Computed properties of Mg3Cu2Tl (P4/mmm)

This crystal was built from Mg3Au2In (P4/mmm) by replacing Au by Cu, then replacing In by Tl.

We optimised the atoms and lattice with plane-wave r2SCAN in our DFT code, keeping the symmetry. For comparison we relaxed it with the hybrid HSE06 (our DFT code), PBEsol (our DFT code) and the machine-learned potential PET-OMAD-S.

Computing times, on virtual CPUs of a shared AMD EPYC server
Method | k-points | One run
r2SCAN (our DFT code) | 11×11×3 | 31 s on 1 CPU
r2SCAN (GPAW) | 11×11×3 | not given
PBEsol (our DFT code) | 11×11×3 | 22 s on 1 CPU
r2SCAN+SOC (our DFT code) | 11×11×3 | 57 s on 1 CPU
TM (VASP) | 11×11×3 | not given
HSE06 (our DFT code) | 9×9×3 | 40 s on 4 CPUs
PET-OMAD-S | n/a | under 1 s on 1 CPU
One run is the wall time to compute the 6-atom cell from scratch, at fixed geometry with those k-points, plus any analysis of its bands, orbitals and charges, which differs between methods.

HSE06 tends to make a metal's bands too wide and its moments too large, so a GGA is often nearer to measurement. The density of states is a broadened average over interpolated bands, and can be 20% or more from the value at the Fermi level itself. A review of the runs doubts the highest phonon at Γ from r2SCAN (our DFT code), PBEsol (our DFT code), r2SCAN+SOC (our DFT code) and TM (VASP), as the k-mesh, or the interpolation on it, may be too coarse.

Property | r2SCAN | HSE06 | PBEsol | PET-OMAD-S
Formation energy (eV/atom) | −0.037 | −0.075 | −0.050 | −0.051
Volume per atom (Å³) | 18.18 | 18.52 | 17.98 | 17.91
Bulk modulus (GPa) | n/a | 52 | 54 | 52
Density of states at E_F (states/eV per atom) | 0.27 | 0.28 | 0.28 | n/a
Highest phonon at Γ (cm⁻¹) | 270 | 258 | 269 | 271

It has no band gap in r2SCAN. It has none in HSE06 either.

At 0 K, r2SCAN finds no imaginary vibration at the zone centre.

The crystal is tetragonal (P4/mmm). Its primitive cell in extended XYZ format, in Å:
6
Lattice="-3.1431 0 0 0 -3.1431 0 0 0 11.0412" pbc="T T T"
Mg 0 0 0
Mg 0 0 3.103
Mg 0 0 7.938
Tl -1.572 -1.572 5.521
Cu -1.572 -1.572 1.505
Cu -1.572 -1.572 9.536